Relaxed structures: BaMnNiP2

In BaMnNiP2, one Mn atom in 5 was replaced by Cr or Cd. All runs used one cell of 25 atoms, in which the atoms and the lattice relaxed.

BaMnNiP2 (I-4m2), relaxed in r2SCAN:
{"group": "I-4m2", "cell": {"a": 3.771, "c": 12.712}, "sites": [["Ba", "2a", 0, 0, 0], ["Mn", "2c", 0, 0.5, 0.25], ["Ni", "2d", 0, 0.5, 0.75], ["P", "4e", 0, 0, 0.3426]]}

BaMnNiP2 (I-4m2), relaxed in PBEsol:
{"group": "I-4m2", "cell": {"a": 3.74, "c": 12.498}, "sites": [["Ba", "2a", 0, 0, 0], ["Mn", "2c", 0, 0.5, 0.25], ["Ni", "2d", 0, 0.5, 0.75], ["P", "4e", 0, 0, 0.3449]]}

BaMnNiP2 (I-4m2), relaxed in HSE06:
{"group": "I-4m2", "cell": {"a": 3.766, "c": 12.531}, "sites": [["Ba", "2a", 0, 0, 0], ["Mn", "2c", 0, 0.5, 0.25], ["Ni", "2d", 0, 0.5, 0.75], ["P", "4e", 0, 0, 0.3416]]}

Cr substituting for Mn in BaMnNiP2 (I-4m2), 1 in 5, relaxed in r2SCAN:
{"group": "I-4", "cell": {"a": 8.461, "c": 12.701}, "sites": [["Ba", "2d", 0, 0.5, 0.75], ["Ba", "8g", 0.0999, 0.7991, 0.2489], ["Cr", "2b", 0, 0, 0.5], ["Mn", "8g", 0.1005, 0.2995, 0.0008], ["Ni", "2a", 0, 0, 0], ["Ni", "8g", 0.0999, 0.3009, 0.4998], ["P", "4f", 0, 0.5, 0.0918], ["P", "8g", 0.0993, 0.7991, 0.9084], ["P", "8g", 0.1007, 0.7988, 0.5941]]}

Cr substituting for Mn in BaMnNiP2 (I-4m2), 1 in 5, relaxed in PBEsol:
{"group": "I-4", "cell": {"a": 8.391, "c": 12.486}, "sites": [["Ba", "2b", 0, 0, 0.5], ["Ba", "8g", 0.0998, 0.2991, 0.999], ["Cr", "2c", 0, 0.5, 0.25], ["Mn", "8g", 0.1008, 0.7995, 0.751], ["Ni", "2d", 0, 0.5, 0.75], ["Ni", "8g", 0.0998, 0.8008, 0.2499], ["P", "4e", 0, 0, 0.1559], ["P", "8g", 0.099, 0.2991, 0.656], ["P", "8g", 0.1008, 0.2986, 0.3464]]}

Cr substituting for Mn in BaMnNiP2 (I-4m2), 1 in 5, relaxed in HSE06:
{"group": "I-4", "cell": {"a": 8.449, "c": 12.536}, "sites": [["Ba", "2b", 0, 0, 0.5], ["Ba", "8g", 0.1, 0.2986, 0.9986], ["Cr", "2c", 0, 0.5, 0.25], ["Mn", "8g", 0.1005, 0.7993, 0.7507], ["Ni", "2d", 0, 0.5, 0.75], ["Ni", "8g", 0.0997, 0.8008, 0.2496], ["P", "4e", 0, 0, 0.1594], ["P", "8g", 0.0994, 0.2987, 0.6598], ["P", "8g", 0.1003, 0.2994, 0.3436]]}

Cd substituting for Mn in BaMnNiP2 (I-4m2), 1 in 5, relaxed in r2SCAN:
{"group": "I-4", "cell": {"a": 8.573, "c": 12.749}, "sites": [["Ba", "2b", 0, 0, 0.5], ["Ba", "8g", 0.0968, 0.2987, 0.0016], ["Cd", "2c", 0, 0.5, 0.25], ["Mn", "8g", 0.0971, 0.7974, 0.7508], ["Ni", "2d", 0, 0.5, 0.75], ["Ni", "8g", 0.0994, 0.8023, 0.2505], ["P", "4e", 0, 0, 0.1592], ["P", "8g", 0.1024, 0.2992, 0.66], ["P", "8g", 0.1138, 0.2764, 0.3538]]}

Cd substituting for Mn in BaMnNiP2 (I-4m2), 1 in 5, relaxed in PBEsol:
{"group": "I-4", "cell": {"a": 8.496, "c": 12.525}, "sites": [["Ba", "2b", 0, 0, 0.5], ["Ba", "8g", 0.0955, 0.2985, 0.0015], ["Cd", "2c", 0, 0.5, 0.25], ["Mn", "8g", 0.0974, 0.7972, 0.7512], ["Ni", "2d", 0, 0.5, 0.75], ["Ni", "8g", 0.0992, 0.8017, 0.2506], ["P", "4e", 0, 0, 0.1571], ["P", "8g", 0.1017, 0.2989, 0.6571], ["P", "8g", 0.1137, 0.2768, 0.3555]]}

Cd substituting for Mn in BaMnNiP2 (I-4m2), 1 in 5, relaxed in HSE06:
{"group": "I-4", "cell": {"a": 8.563, "c": 12.607}, "sites": [["Ba", "2b", 0, 0, 0.5], ["Ba", "8g", 0.0975, 0.2981, 0.0025], ["Cd", "2c", 0, 0.5, 0.25], ["Mn", "8g", 0.098, 0.7976, 0.7516], ["Ni", "2d", 0, 0.5, 0.75], ["Ni", "8g", 0.099, 0.803, 0.2507], ["P", "4e", 0, 0, 0.1603], ["P", "8g", 0.1025, 0.2982, 0.662], ["P", "8g", 0.1157, 0.2749, 0.3553]]}
